Computed properties of AgCu2SbSe4 (I-42m)

This crystal was built from AgCu2PSe4 (I-42m) by replacing P by Sb.

Method
Our DFT code relaxed the cell in r2SCAN, with our DFT code's soft PAW datasets, plane waves to 500 eV, Gaussian smearing of 0.1 eV. A copy was also relaxed with PBEsol (our DFT code).

Computing times, on virtual CPUs of a shared AMD EPYC server
Method | k-points | One run
r2SCAN (our DFT code) | 10×10×10 | 4 min on 1 CPU
PBEsol (our DFT code) | 10×10×10 | 3.1 min on 1 CPU
mTASK (VASP) | 10×10×10 | not given
HSE06 (our DFT code) | 10×10×10 | 3 min on 16 CPUs
One run is the wall time to compute the 8-atom cell from scratch, at fixed geometry with those k-points, plus any analysis of its bands, orbitals and charges, which differs between methods.

For the thermal conductivity, force constants were fitted to randomly displaced supercells, with k-meshes of their own, for the phonons' Boltzmann equation with three-phonon, four-phonon and isotope scattering. The crystal is perfect, ordered and at its 0 K volume, and conduction and scattering by electrons are left out. With r2SCAN or PBEsol, half of about 90 measured crystals came within a fifth and nine in ten within a factor of 2, not counting the softest and most anharmonic, for which no value is given. Heat that tunnels between modes is added, by Wigner's formula. Where a gap was too narrow for Born charges, long-range dipole forces are left out, which in tests changed a value by up to about 10%. A random alloy can conduct several times less than an ordered one, and tens of times less if its masses differ widely. A learned potential lacks long-range dipole forces, and is typically 10 to 25% from DFT.

Structure
The crystal is tetragonal (I-42m). Its primitive cell in POSCAR format:
AgCu2SbSe4
1.0
-2.9243 2.9243 5.6486
2.9243 -2.9243 5.6486
2.9243 2.9243 -5.6486
Sb Cu Se Ag
1 2 4 1
Direct
0.5 0.5 0
0.25 0.75 0.5
0.75 0.25 0.5
0.1143 0.6045 0
0.3955 0.3955 0.5098
0.6045 0.1143 0
0.8857 0.8857 0.4902
0 0 0

Stability
At 0 K, r2SCAN finds no imaginary vibration at the zone centre.

Properties
Formation energy (eV/atom): r2SCAN gives −0.208, PBEsol gives −0.122
Volume per atom (Å³): r2SCAN gives 24.15, PBEsol gives 23.51
Mean lattice thermal conductivity at 300 K (W/(m K)): r2SCAN gives 1.39, PBEsol gives 1.63
Bulk modulus (GPa): PBEsol gives 64

It has no band gap in r2SCAN, and the states at the Fermi level are mainly Se p and Cu d.